Relaxed structures: BaLaNO

One point defect at a time was put into BaLaNO: Ba-on-La antisite; Li interstitial. The perfect cell has 28 atoms. Its lattice was held, and the atoms relaxed.

BaLaNO (R3m), relaxed in r2SCAN+D4:
{"group": "R3m", "cell": {"a": 3.799, "c": 19.008}, "sites": [["Ba", "3a", 0, 0, 0.0004], ["La", "3a", 0, 0, 0.5021], ["N", "3a", 0, 0, 0.2309], ["O", "3a", 0, 0, 0.7522]]}

A neutral Ba-on-La antisite in BaLaNO (R3m), 28-atom cell, spin-polarized, relaxed in r2SCAN:
{"group": "R3", "cell": {"a": 10.076, "c": 19.06}, "sites": [["Ba", "3a", 0, 0, 0.2134], ["Ba", "3a", 0, 0, 0.7144], ["Ba", "9b", 0.0478, 0.2367, 0.381], ["Ba", "9b", 0.145, 0.7172, 0.714], ["La", "9b", 0.045, 0.2362, 0.8792], ["La", "9b", 0.1439, 0.7137, 0.2123], ["N", "3a", 0, 0, 0.4851], ["N", "9b", 0.0536, 0.2628, 0.1454], ["N", "9b", 0.1414, 0.7096, 0.4837], ["O", "3a", 0, 0, 0.9626], ["O", "9b", 0.0444, 0.2356, 0.6289], ["O", "9b", 0.1327, 0.7203, 0.9643]]}

A neutral Ba-on-La antisite in BaLaNO (R3m), 28-atom cell, spin-polarized, relaxed in PBEsol:
{"group": "R3", "cell": {"a": 9.986, "c": 18.844}, "sites": [["Ba", "3a", 0, 0, 0.0737], ["Ba", "3a", 0, 0, 0.5716], ["Ba", "9b", 0.0513, 0.8118, 0.2389], ["Ba", "9b", 0.1441, 0.4307, 0.5719], ["La", "9b", 0.0472, 0.8106, 0.7402], ["La", "9b", 0.142, 0.4303, 0.0732], ["N", "3a", 0, 0, 0.8007], ["N", "9b", 0.0425, 0.8074, 0.4685], ["N", "9b", 0.1226, 0.4027, 0.8065], ["O", "3a", 0, 0, 0.3225], ["O", "9b", 0.0543, 0.7994, 0.9877], ["O", "9b", 0.1428, 0.4317, 0.3231]]}

A neutral Ba-on-La antisite in BaLaNO (R3m), 28-atom cell, spin-polarized, relaxed in r2SCAN+D4:
{"group": "R3", "cell": {"a": 10.05, "c": 19.008}, "sites": [["Ba", "3a", 0, 0, 0.1427], ["Ba", "3a", 0, 0, 0.6438], ["Ba", "9b", 0.0506, 0.8119, 0.8096], ["Ba", "9b", 0.1446, 0.4302, 0.1428], ["La", "9b", 0.047, 0.8105, 0.3114], ["La", "9b", 0.1422, 0.4305, 0.6445], ["N", "3a", 0, 0, 0.3722], ["N", "9b", 0.0429, 0.8079, 0.0403], ["N", "9b", 0.1242, 0.4039, 0.3785], ["O", "3a", 0, 0, 0.8948], ["O", "9b", 0.0537, 0.7992, 0.5596], ["O", "9b", 0.1422, 0.4311, 0.895]]}

A neutral Li interstitial in BaLaNO (R3m), 28-atom cell, relaxed in r2SCAN:
{"group": "R3", "cell": {"a": 10.076, "c": 19.06}, "sites": [["Ba", "3a", 0, 0, 0.4446], ["Ba", "9b", 0.051, 0.2393, 0.0934], ["Ba", "9b", 0.1458, 0.722, 0.4244], ["La", "3a", 0, 0, 0.922], ["La", "9b", 0.0462, 0.2407, 0.5942], ["La", "9b", 0.1329, 0.7192, 0.9198], ["Li", "3a", 0, 0, 0.312], ["N", "3a", 0, 0, 0.195], ["N", "9b", 0.0446, 0.2366, 0.8561], ["N", "9b", 0.1429, 0.7064, 0.1974], ["O", "3a", 0, 0, 0.6728], ["O", "9b", 0.0388, 0.2101, 0.335], ["O", "9b", 0.1498, 0.7191, 0.6687]]}

A neutral Li interstitial in BaLaNO (R3m), 28-atom cell, relaxed in PBEsol:
{"group": "R3", "cell": {"a": 9.986, "c": 18.844}, "sites": [["Ba", "3a", 0, 0, 0.1165], ["Ba", "9b", 0.0559, 0.8126, 0.8038], ["Ba", "9b", 0.1449, 0.4274, 0.1348], ["La", "3a", 0, 0, 0.6394], ["La", "9b", 0.0526, 0.7995, 0.3082], ["La", "9b", 0.1383, 0.4261, 0.6333], ["Li", "3a", 0, 0, 0.2494], ["N", "3a", 0, 0, 0.3671], ["N", "9b", 0.0395, 0.8104, 0.0306], ["N", "9b", 0.1408, 0.4302, 0.3724], ["O", "3a", 0, 0, 0.8886], ["O", "9b", 0.0518, 0.8164, 0.56], ["O", "9b", 0.1612, 0.4556, 0.8939]]}

A neutral Li interstitial in BaLaNO (R3m), 28-atom cell, relaxed in r2SCAN+D4:
{"group": "R3", "cell": {"a": 10.05, "c": 19.008}, "sites": [["Ba", "3a", 0, 0, 0.2747], ["Ba", "9b", 0.0554, 0.8124, 0.9615], ["Ba", "9b", 0.145, 0.4273, 0.2925], ["La", "3a", 0, 0, 0.7972], ["La", "9b", 0.0526, 0.7995, 0.4661], ["La", "9b", 0.1387, 0.4261, 0.7915], ["Li", "3a", 0, 0, 0.4072], ["N", "3a", 0, 0, 0.5243], ["N", "9b", 0.0398, 0.8097, 0.1885], ["N", "9b", 0.1411, 0.4301, 0.5298], ["O", "3a", 0, 0, 0.0464], ["O", "9b", 0.0523, 0.8165, 0.7171], ["O", "9b", 0.162, 0.4564, 0.0509]]}
